Relaxed structures: Zr6VSb2

One point defect at a time was put into Zr6VSb2: Zr vacancy (11-fold site); H interstitial. The perfect cell has 27 atoms. Its lattice was held, and the atoms relaxed.

A neutral Zr vacancy (11-fold site) in Zr6VSb2 (P31m), 27-atom cell, relaxed in r2SCAN:
26
Lattice="-3.879 6.7186 3.7758 -3.879 -6.7186 3.7758 7.7579 0 3.7758" pbc="T T T"
Zr -0.946 1.638 1.833
Zr -0.897 -1.618 1.868
Zr 1.85 -0.032 1.868
Zr 1.58 -2.737 3.736
Zr -2.289 -4.082 3.79
Zr 4.68 -0.059 3.79
Zr -3.021 0.023 3.759
V 0.013 -0.023 3.847
Zr 1.49 2.627 3.759
Zr -2.299 3.982 3.797
Sb -3.864 -2.239 5.619
Zr -0.964 1.67 5.61
Sb 3.871 2.226 5.619
Sb -0.025 -4.493 5.702
Sb 3.903 -2.225 5.702
Sb -3.909 2.213 5.652
Sb 0.038 4.492 5.652
Zr 2.884 -4.994 5.773
Zr -0.884 -1.628 5.796
Zr 1.852 -0.048 5.796
Zr -3.102 -0.005 7.547
Zr 1.555 2.684 7.547
V -0.148 0.256 7.592
Zr -0.882 -1.626 9.346
Zr 1.849 -0.05 9.346
V -0.014 0.024 11.245

A neutral Zr vacancy (11-fold site) in Zr6VSb2 (P31m), 27-atom cell, relaxed in PBEsol:
26
Lattice="-3.8532 6.6739 3.6896 -3.8532 -6.6739 3.6896 7.7064 0 3.6896" pbc="T T T"
Zr -0.924 -1.623 1.835
Zr 1.868 -0.011 1.835
Zr -0.942 1.632 1.791
Zr -2.269 -4.054 3.705
Zr 1.552 -2.688 3.668
Zr 4.645 -0.062 3.705
Zr -3.017 0.032 3.672
V 0.016 -0.027 3.75
Zr 1.481 2.628 3.672
Zr -2.293 3.972 3.706
Sb -3.866 -2.227 5.474
Zr -0.955 1.655 5.523
Sb -3.869 2.208 5.529
Sb 3.861 2.235 5.474
Sb 0.022 4.455 5.529
Zr 2.883 -4.994 5.59
Sb 0 -4.443 5.59
Sb 3.847 -2.222 5.59
Zr -0.919 -1.626 5.625
Zr 1.868 -0.017 5.625
Zr -3.096 -0.013 7.377
V -0.099 0.172 7.406
Zr 1.559 2.675 7.377
Zr -0.909 -1.628 9.156
Zr 1.864 -0.027 9.156
V 0 0 11.002

A neutral H interstitial in Zr6VSb2 (P31m), 27-atom cell, relaxed in r2SCAN:
28
Lattice="-3.879 6.7186 3.7758 -3.879 -6.7186 3.7758 7.7579 0 3.7758" pbc="T T T"
Zr -0.964 -1.582 1.857
Zr 1.892 0.023 1.899
Zr -0.996 1.659 1.91
Zr -2.279 -3.974 3.771
Zr 1.547 -2.666 3.774
Zr -3.142 0.03 3.77
V 0.006 0.035 3.753
Zr 4.591 0.021 3.776
Zr 1.538 2.711 3.773
Zr -2.33 4.06 3.772
Sb -0.017 -4.434 5.672
Sb -3.88 -2.22 5.661
Sb 3.862 -2.218 5.667
Zr -0.953 -1.578 5.674
Zr 1.864 0.027 5.657
Zr -0.961 1.632 5.657
Sb -3.887 2.283 5.659
Sb 3.849 2.279 5.662
Sb -0.014 4.491 5.664
H 3.631 -4.888 7.557
Zr 1.513 -2.625 7.556
V -7.692 0.014 7.552
Zr -3.14 0.034 7.556
V 0.012 0.05 7.57
Zr 1.533 2.709 7.558
Zr 1.89 0.027 9.432
Zr -0.995 1.661 9.428
Zr -0.965 -1.578 9.458

A neutral H interstitial in Zr6VSb2 (P31m), 27-atom cell, relaxed in PBEsol:
28
Lattice="-3.8532 6.6739 3.6896 -3.8532 -6.6739 3.6896 7.7064 0 3.6896" pbc="T T T"
Zr -0.958 -1.59 1.825
Zr 1.881 0.026 1.852
Zr -0.99 1.663 1.888
Zr -2.266 -3.937 3.687
Zr 1.535 -2.647 3.685
Zr -3.118 0.026 3.689
V -0.002 0.033 3.68
Zr 4.577 0.025 3.687
Zr 1.534 2.698 3.69
Zr -2.319 4.033 3.689
Sb -0.015 -4.409 5.542
Sb -3.857 -2.203 5.536
Sb 3.839 -2.202 5.535
Zr -0.952 -1.588 5.546
Zr 1.869 0.027 5.529
Zr -0.958 1.641 5.533
Sb -3.862 2.262 5.529
Sb 3.83 2.26 5.535
Sb -0.014 4.468 5.534
H 3.604 -4.841 7.381
Zr 1.514 -2.617 7.385
V -7.673 0.014 7.377
Zr -3.118 0.033 7.381
V 0.005 0.037 7.386
Zr 1.529 2.698 7.382
Zr -0.962 -1.59 9.233
Zr 1.88 0.028 9.22
Zr -0.989 1.664 9.186
